Relaxed structures from a DFT study of interstitial C in GaN (P63mc)

They can include metastable forms and reference structures, such as a clean host or a free molecule. Learned potentials proposed many of the starting structures, and made any amorphous part.

A periodic cell (CGa36N36, charge +1, atomic moments summing to 0.7 μB), relaxed in r2SCAN:
73
Lattice="9.5516 0 0 4.7758 8.2719 0 0 0 10.3689" pbc="T T T"
Ga 3.179 1.842 0.008
Ga 9.554 1.836 0.006
Ga 6.362 1.853 0.02
Ga 4.779 4.621 0.019
Ga 11.145 4.602 0.011
Ga 12.74 7.364 0.004
N 6.722 6.952 1.464
N 9.566 7.372 1.944
N 3.172 1.857 1.967
N 6.343 1.861 1.968
N 9.522 1.86 1.962
N 7.98 4.548 1.953
N 4.753 4.619 1.978
N 11.136 4.603 1.967
N 12.669 7.381 1.96
C 6.028 7.551 2.298
Ga 4.762 0.938 2.604
Ga 7.928 0.945 2.61
Ga 3.177 3.687 2.607
Ga 6.35 3.695 2.604
Ga 9.559 3.672 2.607
Ga 11.125 6.44 2.598
Ga 8.183 6.301 2.653
Ga 1.572 1.159 2.751
Ga 4.517 6.358 2.757
N 4.763 0.945 4.549
N 11.123 6.448 4.546
N 7.939 6.454 4.549
N 7.947 0.941 4.56
N 3.173 3.696 4.557
N 6.352 3.694 4.55
N 9.545 3.698 4.553
N 1.58 0.988 4.661
N 4.719 6.431 4.665
Ga 3.202 1.878 5.234
Ga 6.355 1.858 5.203
Ga 9.509 1.879 5.238
Ga 4.764 4.579 5.232
Ga 7.943 4.59 5.191
Ga 11.136 4.614 5.205
Ga 6.336 7.385 5.194
Ga 9.553 7.391 5.19
Ga 12.682 7.392 5.234
N 7.952 4.572 7.12
N 9.566 7.375 7.118
N 6.357 1.849 7.156
N 3.19 1.857 7.167
N 9.523 1.853 7.169
N 4.766 4.582 7.165
N 11.137 4.602 7.155
N 6.363 7.356 7.159
N 12.705 7.377 7.164
Ga 1.583 0.96 7.739
Ga 4.731 6.425 7.732
Ga 8.002 6.411 7.678
Ga 4.772 0.928 7.799
Ga 7.94 0.935 7.814
Ga 3.175 3.686 7.816
Ga 6.361 3.681 7.803
Ga 9.546 3.686 7.8
Ga 11.131 6.438 7.798
N 8.055 6.388 9.597
N 1.595 0.935 9.704
N 9.564 3.671 9.745
N 4.758 6.436 9.689
N 11.157 6.438 9.744
N 4.773 0.926 9.75
N 7.955 0.931 9.761
N 3.189 3.686 9.763
N 6.368 3.694 9.755
Ga 6.429 7.317 9.939
Ga 7.972 4.6 10.358
Ga 9.56 7.355 10.351

A periodic cell (CGa36N36, atomic moments summing to 1.4 μB), relaxed in r2SCAN:
73
Lattice="9.5516 0 0 4.7758 8.2719 0 0 0 10.3689" pbc="T T T"
Ga 3.217 1.878 0.013
Ga 6.38 1.881 0.006
Ga 9.577 1.895 0.019
Ga 4.794 4.648 0.013
Ga 11.157 4.669 0.013
Ga 12.741 7.405 0.006
N 9.095 7.104 1.453
N 7.95 4.582 1.946
N 6.326 7.41 1.944
N 3.217 1.893 1.97
N 6.418 1.925 1.954
N 9.587 1.897 1.965
N 4.788 4.642 1.967
N 11.174 4.658 1.97
N 12.805 7.412 1.955
C 9.844 7.563 2.418
Ga 1.62 0.969 2.594
Ga 7.987 0.976 2.595
Ga 3.195 3.724 2.6
Ga 6.376 3.72 2.602
Ga 9.574 3.737 2.593
Ga 7.781 6.368 2.614
Ga 4.789 6.479 2.599
Ga 4.836 1.165 2.734
Ga 11.355 6.426 2.737
N 1.622 0.981 4.545
N 9.585 3.734 4.544
N 4.808 6.485 4.548
N 7.968 6.479 4.539
N 7.989 0.977 4.553
N 3.21 3.733 4.554
N 6.392 3.739 4.55
N 4.809 1.055 4.667
N 11.242 6.456 4.67
Ga 9.597 7.421 5.1
Ga 3.187 1.915 5.227
Ga 6.428 1.921 5.233
Ga 9.58 1.897 5.191
Ga 7.99 4.635 5.178
Ga 11.176 4.621 5.227
Ga 4.8 4.651 5.198
Ga 6.383 7.42 5.179
Ga 12.803 7.426 5.232
N 9.572 1.89 7.147
N 7.977 4.611 7.11
N 6.356 7.42 7.11
N 9.561 7.398 7.105
N 3.183 1.901 7.164
N 6.408 1.894 7.166
N 4.79 4.644 7.151
N 11.163 4.622 7.163
N 12.772 7.419 7.165
Ga 4.793 0.983 7.721
Ga 7.937 6.46 7.66
Ga 11.175 6.476 7.718
Ga 1.605 0.969 7.795
Ga 7.989 0.975 7.811
Ga 3.203 3.728 7.817
Ga 6.384 3.729 7.796
Ga 9.566 3.723 7.796
Ga 4.796 6.482 7.797
N 7.88 6.428 9.569
N 1.616 0.969 9.746
N 4.796 0.984 9.681
N 6.374 3.716 9.739
N 9.569 3.735 9.747
N 4.779 6.482 9.741
N 11.174 6.482 9.677
N 7.984 0.974 9.757
N 3.198 3.727 9.762
Ga 9.502 7.365 10.021
Ga 7.965 4.653 10.358
Ga 6.386 7.393 10.354

A periodic cell (CGa36N36, charge -1, atomic moments summing to 0.7 μB), relaxed in r2SCAN:
73
Lattice="9.5516 0 0 4.7758 8.2719 0 0 0 10.3689" pbc="T T T"
Ga 4.804 4.602 0.011
C 9.944 1.882 1.791
N 6.31 1.829 1.9
N 3.337 1.859 1.888
N 7.991 4.593 1.909
N 11.197 4.611 1.921
N 6.422 7.324 1.921
N 9.578 7.329 1.947
N 12.741 7.342 1.934
N 4.821 4.614 1.956
Ga 1.815 0.891 2.555
Ga 4.789 0.898 2.579
Ga 6.417 3.645 2.57
Ga 3.225 3.668 2.561
Ga 9.587 3.785 2.64
Ga 7.98 6.407 2.573
Ga 11.171 6.403 2.578
Ga 4.806 6.462 2.577
Ga 7.641 0.773 2.765
N 9.061 1.883 2.844
N 1.66 0.891 4.506
N 4.762 0.905 4.53
N 3.213 3.673 4.52
N 6.395 3.653 4.529
N 4.785 6.434 4.533
N 7.966 6.425 4.523
N 11.156 6.41 4.529
N 9.595 3.78 4.596
N 7.788 0.793 4.713
Ga 9.499 1.811 4.879
Ga 3.187 1.838 5.169
Ga 6.31 1.837 5.24
Ga 4.807 4.59 5.152
Ga 7.972 4.599 5.184
Ga 11.188 4.598 5.198
Ga 9.566 7.336 5.158
Ga 12.729 7.276 5.248
Ga 6.383 7.355 5.158
N 9.553 1.821 6.993
N 3.203 1.84 7.111
N 4.796 4.59 7.113
N 7.956 4.591 7.125
N 11.181 4.593 7.136
N 6.381 7.333 7.105
N 9.568 7.336 7.113
N 6.347 1.846 7.169
N 12.749 7.306 7.178
Ga 1.583 0.922 7.687
Ga 7.981 0.917 7.696
Ga 9.568 3.643 7.68
Ga 4.771 0.899 7.766
Ga 3.211 3.671 7.765
Ga 6.376 3.677 7.782
Ga 4.801 6.419 7.779
Ga 7.972 6.427 7.758
Ga 11.148 6.417 7.794
N 1.641 0.913 9.627
N 9.577 3.698 9.622
N 4.796 0.897 9.7
N 7.97 0.919 9.658
N 3.22 3.683 9.712
N 6.386 3.677 9.728
N 4.802 6.436 9.728
N 7.982 6.432 9.706
N 11.162 6.433 9.734
Ga 3.209 1.834 10.323
Ga 6.388 1.822 10.329
Ga 9.582 1.844 10.277
Ga 8.001 4.585 10.327
Ga 11.156 4.577 10.336
Ga 6.395 7.375 10.337
Ga 12.759 7.376 10.345
Ga 9.568 7.346 10.361

A periodic cell (CGa36N36, charge -1, atomic moments summing to 0.6 μB), relaxed in r2SCAN:
73
Lattice="9.5516 0 0 4.7758 8.2719 0 0 0 10.3689" pbc="T T T"
Ga 3.172 1.801 0.028
Ga 6.35 1.823 0.034
Ga 4.777 4.569 0.05
Ga 7.939 4.579 0.039
Ga 6.365 7.336 0.025
Ga 9.538 1.814 0.07
N 11.13 4.557 1.904
N 12.743 7.334 1.887
N 9.506 7.35 1.881
N 3.151 1.807 1.965
N 6.349 1.818 1.984
N 9.527 1.815 2.013
N 4.767 4.566 1.995
N 7.94 4.574 1.991
N 6.35 7.338 1.966
Ga 11.123 6.419 2.518
Ga 1.57 0.894 2.626
Ga 4.75 0.89 2.594
Ga 7.929 0.861 2.615
Ga 3.151 3.651 2.588
Ga 6.355 3.652 2.644
Ga 9.555 3.675 2.614
Ga 4.751 6.421 2.588
Ga 7.953 6.425 2.596
C 10.883 6.702 4.38
N 4.707 1.017 4.535
N 3.192 3.605 4.525
N 4.791 6.414 4.536
N 7.865 6.423 4.542
N 1.553 0.907 4.582
N 7.943 0.893 4.577
N 6.362 3.664 4.589
N 9.547 3.664 4.576
Ga 3.148 1.823 5.212
Ga 6.337 1.812 5.203
Ga 9.509 1.825 5.211
Ga 4.732 4.584 5.195
Ga 7.953 4.602 5.207
Ga 6.335 7.336 5.208
Ga 9.366 7.472 5.175
Ga 12.893 7.381 5.334
Ga 11.182 4.298 5.379
N 11.519 6.097 5.458
N 9.484 7.356 7.13
N 3.172 1.797 7.163
N 6.352 1.816 7.16
N 9.527 1.813 7.161
N 4.748 4.573 7.157
N 7.946 4.568 7.163
N 6.36 7.328 7.159
N 11.119 4.384 7.325
N 12.833 7.414 7.283
Ga 11.154 6.369 7.511
Ga 1.567 0.896 7.798
Ga 4.765 0.884 7.794
Ga 7.948 0.935 7.848
Ga 6.345 3.657 7.79
Ga 4.795 6.403 7.838
Ga 7.95 6.412 7.792
Ga 3.204 3.606 7.863
Ga 9.493 3.611 7.868
N 11.136 6.407 9.626
N 4.768 0.909 9.737
N 7.941 6.405 9.739
N 1.57 0.902 9.752
N 7.947 0.926 9.784
N 3.204 3.639 9.791
N 9.512 3.64 9.8
N 6.357 3.657 9.75
N 4.791 6.393 9.772
Ga 11.135 4.59 10.318
Ga 9.562 7.32 10.315
Ga 12.714 7.321 10.312

A periodic cell (CGa36N36, atomic moments summing to 1.4 μB), relaxed in r2SCAN:
73
Lattice="9.5516 0 0 4.7758 8.2719 0 0 0 10.3689" pbc="T T T"
Ga 3.223 1.815 0.044
Ga 6.368 1.831 0.015
Ga 9.569 1.831 0.04
Ga 4.78 4.595 0.033
Ga 7.966 4.608 0.006
Ga 11.148 4.599 0.031
Ga 6.407 7.327 0.037
Ga 12.734 7.349 0.032
N 8.968 7.527 1.299
N 6.379 1.849 1.976
N 9.559 1.836 1.987
N 3.203 1.852 2.008
N 4.773 4.592 1.986
N 7.962 4.597 1.97
N 11.154 4.586 1.984
N 6.326 7.332 2.002
N 12.741 7.347 1.985
C 9.612 7.372 2.42
Ga 1.605 0.909 2.612
Ga 7.964 0.913 2.62
Ga 3.185 3.677 2.626
Ga 6.371 3.682 2.602
Ga 9.557 3.677 2.617
Ga 4.757 6.426 2.628
Ga 7.844 6.367 2.722
Ga 11.242 6.375 2.72
Ga 4.806 1.06 2.766
N 1.596 0.924 4.565
N 7.969 0.92 4.573
N 3.186 3.686 4.578
N 6.368 3.682 4.553
N 9.561 3.675 4.569
N 4.768 6.43 4.577
N 4.782 0.978 4.701
N 7.921 6.416 4.667
N 11.181 6.418 4.662
Ga 9.561 1.838 5.215
Ga 3.155 1.865 5.235
Ga 6.408 1.867 5.234
Ga 4.78 4.596 5.22
Ga 7.962 4.56 5.215
Ga 11.149 4.578 5.239
Ga 6.333 7.372 5.219
Ga 9.555 7.356 5.185
Ga 12.757 7.364 5.242
N 7.963 4.544 7.142
N 6.331 7.369 7.149
N 9.558 1.83 7.173
N 3.152 1.853 7.167
N 6.405 1.852 7.163
N 4.778 4.59 7.176
N 11.144 4.57 7.178
N 9.549 7.349 7.17
N 12.75 7.36 7.181
Ga 4.779 0.968 7.701
Ga 7.909 6.395 7.673
Ga 11.17 6.413 7.747
Ga 1.592 0.913 7.831
Ga 7.97 0.919 7.825
Ga 3.186 3.671 7.833
Ga 6.37 3.673 7.825
Ga 9.552 3.663 7.82
Ga 4.776 6.43 7.829
N 4.798 0.992 9.628
N 7.889 6.369 9.584
N 11.169 6.419 9.708
N 1.615 0.905 9.784
N 7.972 0.916 9.775
N 3.188 3.671 9.778
N 6.372 3.673 9.771
N 9.561 3.671 9.769
N 4.777 6.433 9.775
Ga 9.516 7.357 9.913

A periodic cell (CGa36N36, charge +1, atomic moments summing to 0.7 μB), relaxed in r2SCAN:
73
Lattice="9.5516 0 0 4.7758 8.2719 0 0 0 10.3689" pbc="T T T"
Ga 9.557 1.838 0.034
Ga 3.184 1.862 0.004
Ga 4.777 4.606 0.023
Ga 7.966 4.605 0.014
Ga 11.137 4.613 0.022
Ga 6.389 7.355 0.032
Ga 12.733 7.361 0.024
N 9.322 7.864 1.49
N 6.383 1.847 1.958
N 9.551 1.818 1.983
N 3.143 1.895 1.967
N 7.942 4.531 1.97
N 4.772 4.597 1.98
N 11.143 4.566 1.978
N 6.371 7.332 1.994
N 12.741 7.344 1.984
C 9.551 6.96 2.305
Ga 1.591 0.908 2.619
Ga 7.962 0.91 2.622
Ga 3.179 3.698 2.624
Ga 6.355 3.666 2.612
Ga 9.55 3.652 2.626
Ga 4.777 6.434 2.624
Ga 4.761 1.19 2.664
Ga 7.757 6.254 2.774
Ga 11.337 6.307 2.763
N 1.589 0.908 4.565
N 4.773 0.906 4.561
N 7.964 0.907 4.566
N 3.188 3.674 4.57
N 6.363 3.666 4.56
N 9.553 3.67 4.576
N 4.776 6.429 4.574
N 7.919 6.4 4.679
N 11.185 6.404 4.673
Ga 3.16 1.84 5.204
Ga 6.389 1.836 5.203
Ga 9.553 1.831 5.214
Ga 4.778 4.593 5.218
Ga 9.553 7.326 5.208
Ga 6.337 7.365 5.25
Ga 7.957 4.544 5.253
Ga 11.146 4.553 5.254
Ga 12.767 7.361 5.253
N 6.386 1.847 7.132
N 3.155 1.853 7.134
N 9.549 1.833 7.167
N 4.772 4.596 7.167
N 7.958 4.566 7.181
N 11.135 4.575 7.185
N 6.345 7.36 7.181
N 9.545 7.358 7.173
N 12.748 7.357 7.185
Ga 4.769 0.977 7.698
Ga 7.924 6.41 7.747
Ga 1.585 0.92 7.815
Ga 7.96 0.922 7.812
Ga 3.183 3.676 7.813
Ga 6.358 3.672 7.811
Ga 9.549 3.66 7.826
Ga 4.773 6.428 7.831
Ga 11.165 6.418 7.758
N 4.777 1.036 9.618
N 7.95 6.428 9.702
N 11.152 6.444 9.724
N 1.602 0.921 9.767
N 7.961 0.926 9.763
N 3.179 3.703 9.758
N 6.372 3.696 9.757
N 9.556 3.678 9.773
N 4.781 6.446 9.778
Ga 9.546 7.437 9.966
Ga 6.371 1.855 10.364

A periodic cell (CGa36N36, charge +3, atomic moments summing to 0.7 μB), relaxed in r2SCAN:
73
Lattice="9.5516 0 0 4.7758 8.2719 0 0 0 10.3689" pbc="T T T"
Ga 9.551 7.358 0.003
Ga 3.26 1.907 0.11
Ga 6.35 7.259 0.111
C 10.075 1.533 0.759
N 6.426 1.829 1.933
N 4.792 4.584 1.931
N 7.994 4.551 1.935
N 11.168 4.564 1.938
N 9.581 7.334 1.943
N 12.774 7.346 1.939
N 9.785 1.703 2.018
N 3.259 1.821 2.031
N 6.416 7.297 2.034
Ga 4.853 0.882 2.608
Ga 7.928 0.858 2.614
Ga 3.221 3.676 2.611
Ga 6.374 3.671 2.578
Ga 9.585 3.733 2.61
Ga 4.794 6.398 2.612
Ga 8.027 6.387 2.609
Ga 11.164 6.42 2.573
Ga 1.831 0.781 2.797
N 4.797 0.903 4.544
N 7.982 0.922 4.55
N 3.206 3.679 4.545
N 6.368 3.683 4.516
N 9.564 3.666 4.549
N 4.791 6.421 4.546
N 7.989 6.434 4.545
N 11.152 6.436 4.512
N 1.619 0.909 4.7
Ga 6.356 1.862 5.146
Ga 7.938 4.604 5.146
Ga 11.185 4.614 5.145
Ga 12.747 7.316 5.147
Ga 3.257 1.871 5.191
Ga 9.538 1.854 5.174
Ga 4.787 4.594 5.195
Ga 6.382 7.282 5.192
Ga 9.574 7.347 5.194
N 6.291 1.869 7.083
N 4.76 4.602 7.146
N 7.895 4.647 7.085
N 11.175 4.626 7.082
N 12.727 7.306 7.083
N 9.541 7.358 7.147
N 3.172 1.863 7.157
N 6.344 7.345 7.162
N 9.483 1.881 7.299
Ga 1.586 0.92 7.419
Ga 7.77 0.824 7.621
Ga 9.538 3.889 7.622
Ga 4.745 0.918 7.785
Ga 3.176 3.699 7.783
Ga 6.344 3.689 7.763
Ga 4.754 6.426 7.785
Ga 11.134 6.439 7.775
Ga 7.948 6.46 7.789
Ga 9.176 2.062 9.454
N 7.766 0.86 9.576
N 9.506 3.886 9.579
N 4.707 0.925 9.735
N 3.157 3.673 9.735
N 6.358 3.684 9.718
N 11.139 6.442 9.725
N 4.769 6.464 9.736
N 7.924 6.495 9.738
N 1.404 1.037 10.282
Ga 6.302 1.852 10.359
Ga 4.762 4.607 10.359
Ga 11.136 4.616 10.358
Ga 7.915 4.651 10.362
Ga 12.719 7.357 10.358

A periodic cell (CGa70N70, charge +2), relaxed in r2SCAN:
141
Lattice="9.5516 5.5146 -5.1844 3.1839 11.0292 5.1844 11.1435 -2.7573 5.1844" pbc="T T T"
N 7.958 4.573 -3.256
N 11.15 4.588 -3.244
N 9.55 7.358 -3.196
Ga 7.907 6.405 -2.684
Ga 11.185 6.414 -2.65
Ga 6.361 3.677 -2.601
Ga 9.556 3.686 -2.6
N 15.912 3.672 -0.652
N 7.908 6.405 -0.715
N 11.155 6.431 -0.662
N 9.554 9.249 -0.709
N 1.59 0.922 -0.634
N 6.363 3.67 -0.647
N 9.552 3.68 -0.641
N 12.732 3.678 -0.642
N 14.329 6.432 -0.641
N 12.734 9.186 -0.641
N 11.145 11.953 -0.636
Ga 9.519 7.37 -0.514
Ga 3.186 1.844 -0.012
Ga 6.366 1.833 -0.009
Ga 9.556 1.837 -0.001
Ga 12.736 1.835 -0.011
Ga 4.772 4.592 -0.009
Ga 7.952 4.583 -0.032
Ga 11.146 4.588 -0.012
Ga 14.328 4.591 -0.006
Ga 17.496 4.6 -0.022
Ga 6.344 7.352 -0.023
Ga 12.749 7.355 -0.008
Ga 15.923 7.351 -0.003
Ga 7.952 10.128 -0.02
Ga 11.156 10.121 -0.026
Ga 14.328 10.108 0.002
Ga 12.735 12.874 0.002
N 8.969 7.679 1.549
N 3.2 1.84 1.941
N 6.365 1.819 1.94
N 12.735 1.817 1.939
N 15.918 1.836 1.945
N 1.612 4.612 1.932
N 4.771 4.593 1.949
N 7.948 4.577 1.933
N 11.172 4.551 1.948
N 14.33 4.593 1.948
N 17.489 4.606 1.928
N 6.271 7.356 1.943
N 15.953 7.363 1.946
N 19.094 7.372 1.929
N 11.161 10.127 1.938
N 7.915 10.178 1.944
N 9.55 12.867 1.949
N 4.771 -0.925 1.954
N 9.55 1.846 1.951
N 12.807 7.351 1.952
N 14.322 10.109 1.951
N 17.501 10.119 1.955
N 12.751 12.881 1.951
N 15.917 12.865 1.957
C 9.868 7.195 2.14
Ga 20.698 6.497 2.508
Ga 4.78 0.908 2.593
Ga 7.961 0.92 2.586
Ga 11.141 0.916 2.589
Ga 14.325 0.923 2.583
Ga 6.336 3.63 2.585
Ga 12.772 3.621 2.586
Ga 3.181 3.671 2.585
Ga 9.558 3.67 2.6
Ga 15.917 3.669 2.584
Ga 4.682 6.427 2.594
Ga 14.406 6.426 2.595
Ga 17.528 6.434 2.583
Ga 6.345 9.204 2.598
Ga 12.751 9.19 2.61
Ga 15.916 9.195 2.595
Ga 19.086 9.199 2.597
Ga 14.328 11.945 2.597
Ga 7.92 12.02 2.588
Ga 11.169 11.998 2.588
Ga 17.515 11.955 2.587
Ga 15.92 14.7 2.595
Ga 7.606 6.262 2.699
Ga 9.531 9.579 2.705
Ga 11.48 6.247 2.751
N 7.956 0.922 4.531
N 11.143 0.92 4.549
N 14.333 0.916 4.533
N 6.368 3.678 4.536
N 9.552 3.685 4.542
N 12.738 3.67 4.534
N 15.91 3.671 4.537
N 4.772 6.429 4.544
N 7.955 6.433 4.548
N 14.343 6.434 4.546
N 17.521 6.43 4.544
N 3.187 9.188 4.542
N 6.368 9.187 4.542
N 15.917 9.191 4.543
N 19.095 9.198 4.544
N 7.959 11.944 4.537
N 11.146 11.945 4.539
N 14.325 11.948 4.543
N 20.688 11.946 4.535
N 17.512 11.954 4.533
N 9.55 -1.836 4.56
N 11.197 6.406 4.622
N 9.554 9.198 4.554
N 12.738 9.187 4.551
Ga 11.142 -0.917 5.186
Ga 9.542 1.839 5.165
Ga 12.747 1.834 5.166
Ga 7.96 4.573 5.206
Ga 11.152 4.555 5.226
Ga 14.322 4.595 5.179
Ga 9.574 7.341 5.174
Ga 6.344 7.365 5.209
Ga 12.78 7.368 5.232
Ga 15.928 7.36 5.187
Ga 4.769 10.111 5.174
Ga 7.933 10.119 5.206
Ga 11.173 10.12 5.211
Ga 14.333 10.115 5.189
Ga 17.502 10.121 5.174
Ga 20.688 10.115 5.177
Ga 19.1 12.868 5.177
Ga 22.282 12.857 5.163
N 14.286 4.61 7.128
N 9.551 7.354 7.111
N 15.916 7.361 7.138
N 11.144 10.11 7.144
N 14.318 10.112 7.139
N 17.485 10.13 7.124
N 11.128 4.589 7.156
N 12.739 7.362 7.163
Ga 12.719 3.684 7.783
Ga 11.14 6.436 7.773
Ga 14.327 6.44 7.781
Ga 9.551 9.187 7.771
Ga 12.737 9.198 7.792
Ga 15.908 9.201 7.776

A periodic cell (CGa70N70, charge +4), relaxed in r2SCAN:
141
Lattice="9.5516 5.5146 -5.1844 3.1839 11.0292 5.1844 11.1435 -2.7573 5.1844" pbc="T T T"
C 10.248 6.947 -4.242
N 7.974 4.585 -3.255
N 11.175 4.545 -3.177
N 9.654 7.293 -3.231
Ga 6.359 3.656 -2.597
Ga 9.541 3.659 -2.559
Ga 7.818 6.333 -2.541
Ga 11.487 6.24 -2.366
N 6.37 3.681 -0.646
N 9.547 3.692 -0.631
N 12.739 3.681 -0.632
N 15.901 3.674 -0.646
N 7.974 6.435 -0.649
N 14.345 6.436 -0.61
N 9.559 9.18 -0.646
N 12.744 9.195 -0.607
N 11.144 11.936 -0.646
N 11.182 6.419 -0.545
N 1.317 1.078 -0.085
Ga 12.769 1.847 -0.027
Ga 6.385 1.851 -0.002
Ga 9.518 1.855 -0.029
Ga 4.798 4.618 0.008
Ga 7.957 4.592 0.02
Ga 14.327 4.596 0.013
Ga 17.466 4.606 -0.02
Ga 6.373 7.353 0.016
Ga 9.558 7.35 0.006
Ga 15.933 7.37 0.018
Ga 7.957 10.106 0.007
Ga 11.155 10.108 0.022
Ga 14.341 10.117 0.025
Ga 12.725 12.841 0.001
Ga 3.358 1.946 0.11
Ga 11.145 4.55 0.056
Ga 12.785 7.379 0.065
N 15.933 1.84 1.947
N 6.388 1.856 1.945
N 9.509 1.887 1.912
N 12.799 1.882 1.917
N 1.615 4.578 1.94
N 17.529 4.593 1.93
N 19.115 7.328 1.932
N 9.552 7.355 1.941
N 9.545 12.862 1.944
N 4.768 -0.914 1.964
N 3.253 1.84 2.019
N 4.777 4.596 1.955
N 7.948 4.619 1.956
N 11.147 4.586 1.981
N 14.348 4.607 1.955
N 6.368 7.361 1.96
N 12.746 7.357 1.993
N 15.939 7.358 1.977
N 7.954 10.115 1.952
N 11.14 10.108 1.962
N 14.33 10.108 1.989
N 17.507 10.094 1.974
N 15.926 12.843 1.955
N 12.736 12.872 1.953
Ga 11.155 1.149 2.454
Ga 4.871 0.909 2.637
Ga 7.96 0.929 2.583
Ga 14.347 0.938 2.59
Ga 3.21 3.7 2.645
Ga 6.372 3.69 2.606
Ga 9.527 3.716 2.606
Ga 12.763 3.715 2.604
Ga 15.913 3.673 2.593
Ga 4.785 6.432 2.604
Ga 7.962 6.447 2.599
Ga 11.138 6.435 2.59
Ga 14.343 6.434 2.592
Ga 17.521 6.425 2.591
Ga 20.714 6.602 2.645
Ga 6.383 9.187 2.593
Ga 9.546 9.187 2.586
Ga 12.728 9.195 2.604
Ga 15.917 9.19 2.619
Ga 19.105 9.189 2.577
Ga 7.972 11.939 2.59
Ga 11.138 11.948 2.576
Ga 14.324 11.95 2.595
Ga 17.529 11.938 2.576
Ga 15.972 14.642 2.621
Ga 10.881 -0.768 4.158
N 9.431 -1.888 4.428
N 11.127 1.047 4.434
N 7.964 0.92 4.536
N 14.324 0.918 4.547
N 12.746 3.677 4.549
N 15.934 3.68 4.542
N 7.96 6.44 4.548
N 11.132 6.427 4.532
N 14.328 6.414 4.537
N 17.529 6.421 4.536
N 3.18 9.199 4.543
N 6.36 9.213 4.549
N 9.525 9.188 4.531
N 19.118 9.172 4.529
N 7.938 11.943 4.548
N 20.696 11.934 4.534
N 11.13 11.952 4.522
N 17.529 11.956 4.526
N 6.367 3.681 4.555
N 9.537 3.698 4.551
N 4.777 6.437 4.557
N 12.715 9.185 4.577
N 14.325 11.967 4.571
N 15.911 9.195 4.65
Ga 12.727 7.314 5.143
Ga 15.92 7.286 5.134
Ga 11.099 10.121 5.145
Ga 14.274 10.139 5.119
Ga 17.573 10.14 5.131
Ga 9.524 1.875 5.168
Ga 12.742 1.855 5.175
Ga 7.949 4.606 5.196
Ga 11.143 4.596 5.175
Ga 14.336 4.584 5.191
Ga 6.377 7.333 5.187
Ga 9.554 7.352 5.179
Ga 7.962 10.107 5.204
Ga 20.701 10.102 5.177
Ga 19.116 12.873 5.176
Ga 22.27 12.852 5.165
Ga 4.768 9.91 5.283
N 11.147 4.566 7.127
N 14.341 4.59 7.141
N 9.559 7.348 7.13
N 12.726 7.279 7.092
N 15.915 7.321 7.129
N 11.082 10.134 7.09
N 17.54 10.135 7.125
Ga 15.946 9.179 7.249
N 14.287 10.137 7.299
Ga 12.543 9.07 7.628
Ga 12.752 3.687 7.771
Ga 11.121 6.391 7.767
Ga 14.319 6.415 7.77
Ga 9.527 9.177 7.776
